Crystal record: Mg3ZrRh4 (P4/mmm)

This crystal was built from Mg3TiRh4 (P4/mmm) by replacing Ti by Zr.

Method
The geometry is from r2SCAN (our DFT code, 500 eV cutoff) under symmetry constraints. Single-point runs followed with the hybrid HSE06 (our DFT code). Values from PBEsol (our DFT code) follow a separate relaxation.

Computing times, on virtual CPUs of a shared AMD EPYC server
Method | k-points | One run
r2SCAN (our DFT code) | 9×9×6 | 45 s on 1 CPU
PBEsol (our DFT code) | 9×9×6 | 26 s on 1 CPU
MS1 (VASP) | 9×9×6 | not given
r2SCAN+rVV10 (our DFT code) | 9×9×6 | 27 s on 1 CPU
HSE06 (our DFT code) | 7×7×5 | 51 s on 4 CPUs
HISS (our DFT code) | 7×7×5 | 60 s on 4 CPUs
PBEsol+DMFT (w2dynamics) | 10×10×6 | not given
One run is the wall time to compute the 8-atom cell from scratch, at fixed geometry with those k-points, plus any analysis of its bands, orbitals and charges, which differs between methods. DMFT's k-points and times are for primitive cells, which can have fewer atoms, and one run covers its bands and all the iterations of its loop.

The resistivity is only the part that phonons cause in a perfect, ordered crystal, by the Boltzmann equation with harmonic phonons and no thermal expansion. In tests, half of 74 compounds measured 1.1 to 2 times r2SCAN's value, or 1.2 to 2.1 times PBEsol's, in part from their defects. A quarter measured more, carbides often several times as much, and a few about a third less than was computed. The mean over directions is the inverse of the mean conductivity, and is near a polycrystal's value. HSE06 tends to make a metal's bands too wide and its moments too large, so a GGA is often nearer to measurement. The density of states is a broadened average over interpolated bands, and can be 20% or more from the value at the Fermi level itself.

Properties
Formation energy (eV/atom): r2SCAN gives −0.709, PBEsol gives −0.629
Volume per atom (Å³): r2SCAN gives 15.41, PBEsol gives 15.22
Resistivity from phonons at 300 K (mean over directions), in μΩ cm: r2SCAN gives 6.37, PBEsol gives 6.62
Bulk modulus (GPa): PBEsol gives 143
Density of states at E_F (states/eV per atom): r2SCAN gives 0.36, HSE06 gives 0.29, PBEsol gives 0.37
Shear modulus (GPa): PBEsol gives 71

It has no band gap in r2SCAN. It has none in HSE06 or HISS either. Dynamical mean-field theory (PBEsol+DMFT in w2dynamics; U = 4.5 eV and J = 0.67 eV on Rh d) describes the paramagnet at 600 K. Such results depend on U and J. The paramagnet is a Fermi liquid. It has a mass enhancement of 1.1 and no large unscreened d moment.

Stability
At 0 K, r2SCAN finds no imaginary vibration in a supercell of 144 atoms.

Structure
The crystal is tetragonal (P4/mmm). Its primitive cell in POSCAR format:
Mg3ZrRh4
1.0
4.4308 0 0
0 4.4308 0
0 0 6.2808
Mg Zr Rh
3 1 4
Direct
0 0 0
0 0 0.5
0.5 0.5 0
0.5 0.5 0.5
0 0.5 0.2479
0 0.5 0.7521
0.5 0 0.2479
0.5 0 0.7521